InGaAlSb3 (P63mc)

InGaAlSb3 was derived from InGaAlN3 (P63mc; itself made from InN by substitution) by replacing N by Sb.

Method
Our DFT code relaxed the cell in r2SCAN, with our DFT code's soft PAW datasets, plane waves to 500 eV, Gaussian smearing of 0.02 eV. That geometry also served for the hybrid HSE06 (VASP). A copy was also relaxed with PBEsol (our DFT code).

Computing times, on virtual CPUs of a shared Intel Xeon (Granite Rapids) server
Method | k-points | One run
r2SCAN (our DFT code) | 6×6×1 | 2.6 min on 1 CPU
r2SCAN (VASP) | 6×6×1 | not given
PBEsol (our DFT code) | 6×6×1 | 79 s on 1 CPU
LAK (VASP) | 6×6×1 | not given
HSE06 (VASP) | 4×4×1 | not given
One run is the wall time to compute the 12-atom cell from scratch, at fixed geometry with those k-points, plus any analysis of its bands, orbitals and charges, which differs between methods.

The hardness isn't simulated, but is estimated as 0.151 times the shear modulus, by Teter's empirical rule. In tests on known covalent crystals, that was typically within 20% of the measured hardness, and at times 50% off. It leaves out the hardening of real samples by alloying, dopants and other defects.

Properties
Property | r2SCAN | HSE06 | PBEsol
Band gap (eV) | 0.15 | 0.52 | 0.00
Formation energy (eV/atom) | −0.213 | n/a | −0.072
Volume per atom (Å³) | 31.12 | n/a | 30.76
Bulk modulus (GPa) | 50 | n/a | 48
Vickers hardness estimate (GPa) | 4.2 | n/a | 3.7
Shear modulus (GPa) | 28 | n/a | 24

The r2SCAN gap is so narrow that the bands may be crossed or inverted.

Stability
At 0 K, PBEsol finds no imaginary vibration at the zone centre.

Structure
data_InGaAlSb3
_symmetry_space_group_name_H-M 'P63mc'
_symmetry_Int_Tables_number 186
_cell_length_a 4.432
_cell_length_b 4.432
_cell_length_c 21.953
_cell_angle_alpha 90
_cell_angle_beta 90
_cell_angle_gamma 120
loop_
_atom_site_label
_atom_site_fract_x
_atom_site_fract_y
_atom_site_fract_z
Sb1 0.6667 0.3333 0.2863
Sb2 0.3333 0.6667 0.1259
Sb3 0.3333 0.6667 0.4642
Al1 0.3333 0.6667 0.0032
Ga1 0.6667 0.3333 0.1652
In1 0.3333 0.6667 0.3351